Relaxed structures: Hg5S2Te3

In Hg5S2Te3, one Te atom in 9 (site 1 of 2) was replaced by I or Bi. All runs used one cell of 30 atoms, in which the atoms and the lattice relaxed.

Hg5S2Te3 (F222), relaxed in r2SCAN (our DFT code):
{"group": "F222", "cell": {"a": 6.336, "b": 6.34, "c": 31.377}, "sites": [["Hg", "4b", 0, 0, 0.5], ["Hg", "8g", 0, 0, 0.1091], ["Hg", "8g", 0, 0, 0.3042], ["S", "8h", 0.25, 0.25, 0.6524], ["Te", "4c", 0.25, 0.25, 0.25], ["Te", "8h", 0.25, 0.25, 0.0546]]}

Hg5S2Te3 (F222), relaxed in PBEsol (our DFT code):
{"group": "F222", "cell": {"a": 6.269, "b": 6.272, "c": 31.163}, "sites": [["Hg", "4a", 0, 0, 0], ["Hg", "8g", 0, 0, 0.1957], ["Hg", "8g", 0, 0, 0.3909], ["S", "8h", 0.25, 0.25, 0.1524], ["Te", "4d", 0.25, 0.25, 0.75], ["Te", "8h", 0.25, 0.25, 0.5545]]}

Hg5S2Te3 (F222), relaxed in SOGGA (VASP):
{"group": "F222", "cell": {"a": 6.25, "b": 6.254, "c": 31.041}, "sites": [["Hg", "4b", 0, 0, 0.5], ["Hg", "8g", 0, 0, 0.1091], ["Hg", "8g", 0, 0, 0.3043], ["S", "8h", 0.25, 0.25, 0.6523], ["Te", "4c", 0.25, 0.25, 0.25], ["Te", "8h", 0.25, 0.25, 0.0545]]}

Hg5S2Te3 (F222), relaxed in r2SCAN+D3(BJ) (our DFT code):
{"group": "F222", "cell": {"a": 6.302, "b": 6.305, "c": 31.165}, "sites": [["Hg", "4b", 0, 0, 0.5], ["Hg", "8g", 0, 0, 0.1092], ["Hg", "8g", 0, 0, 0.3043], ["S", "8h", 0.25, 0.25, 0.6524], ["Te", "4c", 0.25, 0.25, 0.25], ["Te", "8h", 0.25, 0.25, 0.0547]]}

Hg5S2Te3 (F222), relaxed in LDA (CP2K):
{"group": "F222", "cell": {"a": 6.229, "b": 6.232, "c": 30.948}, "sites": [["Hg", "4b", 0, 0, 0.5], ["Hg", "8g", 0, 0, 0.1095], ["Hg", "8g", 0, 0, 0.3045], ["S", "8h", 0.25, 0.25, 0.6525], ["Te", "4c", 0.25, 0.25, 0.25], ["Te", "8h", 0.25, 0.25, 0.0547]]}

I substituting for Te (site 1 of 2) in Hg5S2Te3 (F222), 1 in 9, relaxed in r2SCAN (our DFT code):
30
Lattice="4.4809 4.52 0 8.9582 -4.5164 0 2.2405 2.26 -15.8392" pbc="T T T"
Hg 8.959 0.002 -15.719
I 4.48 2.261 -14.179
Te 13.512 2.224 -14.1
Te 8.888 2.3 -14.1
Hg 11.2 2.262 -12.475
Hg 11.072 -2.245 -12.098
Hg 6.846 2.25 -12.098
S 6.717 -0.043 -11.024
S 11.202 0.047 -11.024
S 6.721 4.521 -10.953
Hg 4.526 -0.009 -9.565
Hg 8.959 0.002 -9.606
Hg 13.393 0.014 -9.565
Te 8.942 -2.242 -7.911
Te 8.977 2.246 -7.911
Te 4.48 2.261 -7.92
Hg 11.19 -2.2 -6.211
Hg 6.729 2.205 -6.211
Hg 11.2 2.262 -6.152
S 2.24 0.001 -4.908
S 6.719 -0.001 -4.815
S 11.2 0.006 -4.815
Hg 4.421 -0.003 -3.531
Hg 4.54 4.524 -3.531
Hg 8.959 0.002 -3.447
Te 8.868 -2.28 -1.767
Te 4.48 2.261 -1.814
Te 9.051 2.285 -1.767
Hg 11.153 -2.013 -0.226
Hg 6.766 2.018 -0.226

I substituting for Te (site 1 of 2) in Hg5S2Te3 (F222), 1 in 9, relaxed in PBEsol (our DFT code):
30
Lattice="4.4367 4.4494 0 8.8888 -4.4649 0 2.2183 2.2247 -15.7173" pbc="T T T"
Hg 8.884 -0.01 -15.636
I 4.439 2.222 -14.049
Te 8.833 2.247 -13.992
Te 13.371 2.181 -13.992
Hg 11.102 2.214 -12.342
Hg 10.976 -2.239 -12.058
Hg 6.791 2.218 -12.058
S 6.657 -0.042 -10.93
S 11.11 0.022 -10.93
S 6.658 4.447 -10.861
Hg 4.481 -0.012 -9.502
Hg 8.884 -0.01 -9.548
Hg 13.286 -0.009 -9.502
Te 8.875 -2.222 -7.849
Te 4.439 2.222 -7.849
Te 8.893 2.201 -7.849
Hg 11.099 -2.212 -6.159
Hg 6.668 2.192 -6.159
Hg 11.102 2.214 -6.125
S 2.221 -0.003 -4.837
S 6.667 -0.009 -4.787
S 11.1 -0.012 -4.787
Hg 4.413 -0.014 -3.502
Hg 4.465 4.458 -3.502
Hg 8.884 -0.01 -3.44
Te 4.439 2.222 -1.784
Te 8.809 -2.255 -1.743
Te 8.958 2.235 -1.743
Hg 11.075 -2.047 -0.192
Hg 6.693 2.026 -0.192

I substituting for Te (site 1 of 2) in Hg5S2Te3 (F222), 1 in 9, relaxed in SOGGA (VASP):
30
Lattice="4.4234 4.4349 0 8.8641 -4.4521 0 2.2117 2.2174 -15.6527" pbc="T T T"
Hg 8.858 -0.011 -15.573
I 4.426 2.215 -13.988
Te 8.809 2.239 -13.935
Te 13.331 2.173 -13.935
Hg 11.07 2.206 -12.29
Hg 10.945 -2.232 -12.012
Hg 6.772 2.209 -12.012
S 6.637 -0.044 -10.884
S 11.08 0.021 -10.884
S 6.638 4.432 -10.817
Hg 4.466 -0.013 -9.463
Hg 8.858 -0.011 -9.511
Hg 13.251 -0.01 -9.463
Te 8.851 -2.216 -7.817
Te 4.426 2.215 -7.817
Te 8.866 2.193 -7.817
Hg 11.069 -2.207 -6.133
Hg 6.648 2.184 -6.133
Hg 11.07 2.206 -6.103
S 2.215 -0.003 -4.817
S 6.649 -0.01 -4.767
S 11.068 -0.013 -4.767
Hg 4.402 -0.014 -3.489
Hg 4.45 4.443 -3.489
Hg 8.858 -0.011 -3.424
Te 4.426 2.215 -1.777
Te 8.784 -2.251 -1.735
Te 8.933 2.228 -1.735
Hg 11.044 -2.046 -0.189
Hg 6.673 2.023 -0.189

I substituting for Te (site 1 of 2) in Hg5S2Te3 (F222), 1 in 9, relaxed in r2SCAN+D3(BJ) (our DFT code):
30
Lattice="4.451 4.4967 0 8.9012 -4.496 0 2.2255 2.2483 -15.7222" pbc="T T T"
Hg 8.901 0 -15.579
I 4.451 2.248 -14.078
Te 13.441 2.2 -13.992
Te 8.813 2.297 -13.992
Hg 11.127 2.249 -12.406
Hg 11.022 -2.234 -11.994
Hg 6.781 2.235 -11.994
S 6.669 -0.056 -10.95
S 11.134 0.057 -10.95
S 6.676 4.497 -10.864
Hg 8.901 0 -9.556
Hg 4.498 -0.02 -9.489
Hg 13.304 0.021 -9.489
Te 8.88 -2.222 -7.853
Te 4.451 2.248 -7.869
Te 8.922 2.223 -7.853
Hg 11.119 -2.189 -6.166
Hg 6.684 2.19 -6.166
Hg 11.127 2.249 -6.094
S 2.225 0 -4.884
S 6.676 -0.001 -4.778
S 11.127 0.002 -4.778
Hg 4.388 -0.003 -3.51
Hg 4.514 4.5 -3.51
Hg 8.901 0 -3.414
Te 8.799 -2.275 -1.754
Te 4.451 2.248 -1.804
Te 9.004 2.276 -1.754
Hg 11.075 -2.016 -0.227
Hg 6.728 2.017 -0.227

I substituting for Te (site 1 of 2) in Hg5S2Te3 (F222), 1 in 9, relaxed in HSE06 (our DFT code):
30
Lattice="4.4789 4.5019 0 8.9571 -4.5014 0 2.2394 2.2509 -15.8733" pbc="T T T"
Hg 8.957 0 -15.793
I 4.479 2.251 -14.203
Te 13.48 2.225 -14.139
Te 8.914 2.277 -14.139
Hg 11.197 2.251 -12.462
Hg 11.045 -2.247 -12.174
Hg 6.87 2.248 -12.174
S 6.717 -0.025 -11.039
S 11.197 0.026 -11.039
S 6.718 4.502 -10.984
Hg 4.519 0.001 -9.589
Hg 8.957 0 -9.61
Hg 13.395 0 -9.589
Te 8.948 -2.244 -7.927
Te 8.967 2.245 -7.927
Te 4.479 2.251 -7.925
Hg 11.189 -2.219 -6.223
Hg 6.725 2.22 -6.223
Hg 11.197 2.251 -6.194
S 2.239 0 -4.881
S 6.718 -0.001 -4.833
S 11.197 0.002 -4.833
Hg 4.444 -0.01 -3.522
Hg 8.957 0 -3.471
Hg 4.514 4.512 -3.522
Te 8.885 -2.263 -1.762
Te 4.479 2.251 -1.804
Te 9.029 2.263 -1.762
Hg 11.165 -2.026 -0.207
Hg 6.749 2.026 -0.207

I substituting for Te (site 1 of 2) in Hg5S2Te3 (F222), 1 in 9, relaxed in LDA (CP2K):
30
Lattice="4.4066 4.4209 0 8.83 -4.4376 0 2.2033 2.2104 -15.5988" pbc="T T T"
Hg 8.824 -0.011 -15.513
I 4.409 2.208 -13.943
Te 8.773 2.234 -13.877
Te 13.282 2.164 -13.877
Hg 11.028 2.199 -12.228
Hg 10.917 -2.22 -11.966
Hg 6.731 2.198 -11.966
S 6.61 -0.047 -10.841
S 11.039 0.025 -10.841
S 6.613 4.418 -10.78
Hg 8.824 -0.011 -9.486
Hg 4.442 -0.015 -9.441
Hg 13.207 -0.007 -9.441
Te 8.817 -2.208 -7.788
Te 4.409 2.208 -7.791
Te 8.832 2.185 -7.788
Hg 11.028 -2.199 -6.106
Hg 6.621 2.177 -6.106
Hg 11.028 2.199 -6.074
S 2.206 -0.003 -4.805
S 6.623 -0.01 -4.752
S 11.026 -0.013 -4.752
Hg 4.385 -0.016 -3.489
Hg 4.434 4.432 -3.489
Hg 8.824 -0.011 -3.424
Te 4.409 2.208 -1.78
Te 8.748 -2.243 -1.733
Te 8.901 2.22 -1.733
Hg 11.003 -2.039 -0.187
Hg 6.646 2.017 -0.187

Bi substituting for Te (site 1 of 2) in Hg5S2Te3 (F222), 1 in 9, relaxed in r2SCAN (our DFT code):
30
Lattice="4.434 4.4572 0 8.8843 -4.4735 0 2.217 2.2286 -15.968" pbc="T T T"
Hg 8.879 -0.011 -15.962
Bi 4.437 2.226 -14.261
Te 8.843 2.222 -14.235
Te 13.348 2.213 -14.235
Hg 11.096 2.218 -12.521
Hg 2.296 2.207 -12.427
Hg 6.578 2.244 -12.427
S 6.682 -0.04 -11.091
S 11.076 0.018 -11.091
S 6.654 4.454 -11.02
Hg 4.487 -0.026 -9.691
Hg 8.879 -0.011 -9.689
Hg 13.27 0.004 -9.691
Te 8.912 -2.237 -7.964
Te 4.437 2.226 -7.992
Te 8.845 2.215 -7.964
Hg 11.096 2.218 -6.302
Hg 2.253 2.158 -6.23
Hg 6.621 2.294 -6.23
S 6.643 0 -4.913
S 11.115 -0.022 -4.913
S 2.22 -0.003 -4.806
Hg 8.879 -0.011 -3.611
Hg 4.49 -0.037 -3.447
Hg 13.267 0.015 -3.447
Te 8.863 -2.179 -1.773
Te 4.437 2.226 -1.772
Te 8.895 2.158 -1.773
Hg 11.082 -2.262 -0.029
Hg 6.675 2.24 -0.029

Bi substituting for Te (site 1 of 2) in Hg5S2Te3 (F222), 1 in 9, relaxed in PBEsol (our DFT code):
30
Lattice="4.3877 4.4094 0 8.7913 -4.4252 0 2.1939 2.2047 -15.8578" pbc="T T T"
Hg 8.786 -0.011 -15.853
Bi 4.39 2.202 -14.165
Te 8.757 2.198 -14.136
Te 13.203 2.191 -14.136
Hg 10.98 2.194 -12.418
Hg 2.254 2.209 -12.345
Hg 6.527 2.195 -12.345
S 6.609 -0.04 -11.005
S 10.963 0.019 -11.005
S 6.584 4.407 -10.974
Hg 4.414 -0.016 -9.636
Hg 8.786 -0.011 -9.61
Hg 13.158 -0.005 -9.636
Te 8.807 -2.221 -7.911
Te 4.39 2.202 -7.937
Te 8.765 2.2 -7.911
Hg 2.218 2.174 -6.195
Hg 6.563 2.23 -6.195
Hg 10.98 2.194 -6.231
S 6.574 -0.005 -4.859
S 10.998 -0.016 -4.859
S 2.197 -0.003 -4.809
Hg 8.786 -0.011 -3.548
Hg 4.409 -0.029 -3.443
Hg 13.163 0.008 -3.443
Te 8.773 -2.172 -1.754
Te 4.39 2.202 -1.761
Te 8.799 2.151 -1.754
Hg 10.974 -2.221 -0.032
Hg 6.598 2.2 -0.032

Bi substituting for Te (site 1 of 2) in Hg5S2Te3 (F222), 1 in 9, relaxed in SOGGA (VASP):
30
Lattice="4.3736 4.3962 0 8.7585 -4.4074 0 2.1868 2.1981 -15.8027" pbc="T T T"
Hg 8.755 -0.007 -15.791
Bi 4.376 2.196 -14.12
Te 8.711 2.196 -14.087
Te 13.172 2.185 -14.087
Hg 10.942 2.191 -12.399
Hg 2.257 2.173 -12.29
Hg 6.494 2.22 -12.29
S 6.588 -0.035 -10.985
S 10.921 0.02 -10.985
S 6.562 4.394 -10.903
Hg 4.428 -0.02 -9.594
Hg 8.755 -0.007 -9.595
Hg 13.081 0.005 -9.594
Te 8.783 -2.201 -7.885
Te 4.376 2.196 -7.908
Te 8.727 2.186 -7.885
Hg 2.216 2.148 -6.166
Hg 6.535 2.244 -6.166
Hg 10.942 2.191 -6.223
S 6.549 0 -4.853
S 10.96 -0.014 -4.853
S 2.189 -0.002 -4.77
Hg 8.755 -0.007 -3.553
Hg 4.409 -0.034 -3.42
Hg 13.101 0.019 -3.42
Te 4.376 2.196 -1.754
Te 8.738 -2.151 -1.746
Te 8.772 2.136 -1.746
Hg 10.933 -2.206 -0.036
Hg 6.577 2.192 -0.036

Bi substituting for Te (site 1 of 2) in Hg5S2Te3 (F222), 1 in 9, relaxed in r2SCAN+D3(BJ) (our DFT code):
30
Lattice="4.409 4.4318 0 8.8292 -4.4429 0 2.2045 2.2159 -15.8698" pbc="T T T"
Hg 8.825 -0.007 -15.864
Bi 4.411 2.214 -14.167
Te 8.78 2.213 -14.146
Te 13.28 2.204 -14.146
Hg 11.03 2.208 -12.462
Hg 2.285 2.169 -12.338
Hg 6.537 2.259 -12.338
S 6.646 -0.036 -11.039
S 11.005 0.021 -11.039
S 6.615 4.43 -10.923
Hg 4.487 -0.03 -9.627
Hg 8.825 -0.007 -9.644
Hg 13.164 0.015 -9.627
Te 8.866 -2.213 -7.915
Te 4.411 2.214 -7.945
Te 8.785 2.198 -7.915
Hg 11.03 2.208 -6.273
Hg 2.247 2.13 -6.183
Hg 6.575 2.298 -6.183
S 6.6 0.004 -4.893
S 11.051 -0.019 -4.893
S 2.206 -0.002 -4.758
Hg 8.825 -0.007 -3.607
Hg 4.477 -0.042 -3.42
Hg 13.174 0.027 -3.42
Te 8.809 -2.153 -1.763
Te 8.842 2.138 -1.763
Te 4.411 2.214 -1.763
Hg 2.187 2.199 -0.029
Hg 6.634 2.229 -0.029

Bi substituting for Te (site 1 of 2) in Hg5S2Te3 (F222), 1 in 9, relaxed in HSE06 (our DFT code):
30
Lattice="4.4271 4.4496 0 8.8648 -4.4602 0 2.2135 2.2248 -15.9896" pbc="T T T"
Bi 4.429 2.223 -14.287
Te 8.832 2.222 -14.261
Te 13.318 2.214 -14.261
Hg 2.28 2.207 -12.451
Hg 6.578 2.239 -12.451
Hg 11.075 2.218 -12.531
S 6.664 -0.034 -11.105
S 11.059 0.02 -11.105
S 6.642 4.448 -11.045
Hg 4.468 -0.018 -9.695
Hg 8.861 -0.007 -9.697
Hg 13.254 0.003 -9.695
Te 8.881 -2.229 -7.978
Te 4.429 2.223 -7.996
Te 8.842 2.215 -7.978
Hg 2.235 2.179 -6.254
Hg 11.075 2.218 -6.295
Hg 6.623 2.268 -6.254
S 6.636 0 -4.903
S 11.087 -0.014 -4.903
S 2.215 -0.002 -4.838
Hg 8.861 -0.007 -3.571
Hg 4.462 -0.025 -3.463
Hg 13.26 0.011 -3.463
Te 8.845 -2.189 -1.768
Te 4.429 2.223 -1.773
Te 8.877 2.175 -1.768
Hg 6.648 -2.232 0.001
Hg 11.066 -2.247 -0.037
Hg 6.657 2.233 -0.037

Bi substituting for Te (site 1 of 2) in Hg5S2Te3 (F222), 1 in 9, relaxed in LDA (CP2K):
30
Lattice="4.362 4.3786 0 8.7411 -4.3957 0 2.181 2.1893 -15.7234" pbc="T T T"
Hg 8.735 -0.011 -15.721
Bi 4.365 2.186 -14.025
Te 8.707 2.183 -14.011
Te 13.125 2.173 -14.011
Hg 10.916 2.178 -12.304
Hg 2.233 2.177 -12.237
Hg 6.496 2.196 -12.237
S 6.573 -0.032 -10.922
S 10.898 0.01 -10.922
S 6.546 4.376 -10.87
Hg 4.401 -0.017 -9.563
Hg 13.07 -0.006 -9.563
Hg 8.735 -0.011 -9.549
Te 4.365 2.186 -7.869
Te 8.761 -2.204 -7.847
Te 8.71 2.181 -7.847
Hg 10.916 2.178 -6.181
Hg 2.206 2.147 -6.133
Hg 6.524 2.226 -6.133
S 2.184 -0.003 -4.752
S 6.536 -0.004 -4.828
S 10.934 -0.019 -4.828
Hg 8.735 -0.011 -3.536
Hg 4.396 -0.028 -3.419
Hg 13.075 0.005 -3.419
Te 8.726 -2.154 -1.741
Te 8.745 2.131 -1.741
Te 4.365 2.186 -1.741
Hg 2.17 2.175 -0.02
Hg 6.56 2.198 -0.02
